Cubic Ta3Ni2Zn from first principles

The starting structure is that of Zr3Cu2Zn (Fd-3m), with Cu replaced by Ni, and Zr replaced by Ta.

Method
VASP relaxed the atoms and the lattice in PBE, with PBE PAW potentials (Ni_pv, Zn, Ta_pv), a 520 eV cutoff, Gaussian smearing of 0.1 eV and 4×4×4 k-points along the computed cell's own vectors. The spins are collinear and spin–orbit coupling is left out, so no moment has an orbital part. An atom's moment is the part within a sphere round it, so the atoms' moments needn't add up to the cell's.

Computing times, on virtual CPUs of a shared Intel Xeon server
Method | k-points | Work | Runs | Total CPU time
PBE (VASP) | 4×4×4 | 1 cell of 24 atoms, relaxed | 4 | 2.8 h
A total includes any relaxation, mostly from another method's geometry, and further runs for band edges, spin states, other properties or references, whose cells and meshes can differ.

A machine-learned potential finds that the relaxed structure, once disturbed, distorts and gains about 9 meV per atom or more. The PBE formation energy is against the pure elements, each relaxed by the same method, and has no fitted corrections. In a test on known compounds, such values lay typically 0.05 eV per atom from measured enthalpies, and over 0.18 in one case of ten. It doesn't show whether the crystal is stable against other compounds.

Results
Property | Method and value
Net spin moment of the 24-atom cell | PBE gives 0.00 μB
Formation energy | PBE gives −0.114 eV/atom
Volume | PBE gives 14.89 Å³ per atom

In PBE the state given has no atom with a moment of 0.1 μB or more, and no gap or one of under 0.1 eV. Its spins started with sizes of 1.5 μB on Ni. The crystal was first relaxed from a start with parallel spins, and two other patterns of signs were then tried at that geometry. Both ended with much the same moments as the first. An order that wasn't tried may lie lower. The relaxation kept the symmetry of the atoms and their starting spins. Any distortions of under 0.02 Å were then averaged out.

Structure
The crystal is cubic (Fd-3m). Its 24-atom cell in fractional coordinates:
a, b, c = 7.965, 7.965, 7.965 Å; α, β, γ = 60°, 60°, 60°
Ni 0.2565 0.9145 0.9145
Ni 0.9145 0.2565 0.9145
Ni 0.9145 0.9145 0.2565
Ni 0.9145 0.9145 0.9145
Ni 0.9935 0.3355 0.3355
Ni 0.3355 0.9935 0.3355
Ni 0.3355 0.3355 0.9935
Ni 0.3355 0.3355 0.3355
Zn 0.625 0.125 0.125
Zn 0.125 0.625 0.125
Zn 0.125 0.125 0.625
Zn 0.125 0.125 0.125
Ta 0.3026 0.3026 0.6974
Ta 0.6974 0.6974 0.3026
Ta 0.3026 0.6974 0.3026
Ta 0.6974 0.3026 0.6974
Ta 0.6974 0.3026 0.3026
Ta 0.3026 0.6974 0.6974
Ta 0.9474 0.9474 0.5526
Ta 0.5526 0.5526 0.9474
Ta 0.9474 0.5526 0.9474
Ta 0.5526 0.9474 0.5526
Ta 0.5526 0.9474 0.9474
Ta 0.9474 0.5526 0.5526

Spin moments in μB, in the same order of atoms:
PBE: 0.00 0.00 0.00 0.00 0.00 0.00 0.00 0.00 0.00 0.00 0.00 0.00 0.00 0.00 0.00 0.00 0.00 0.00 0.00 0.00 0.00 0.00 0.00 0.00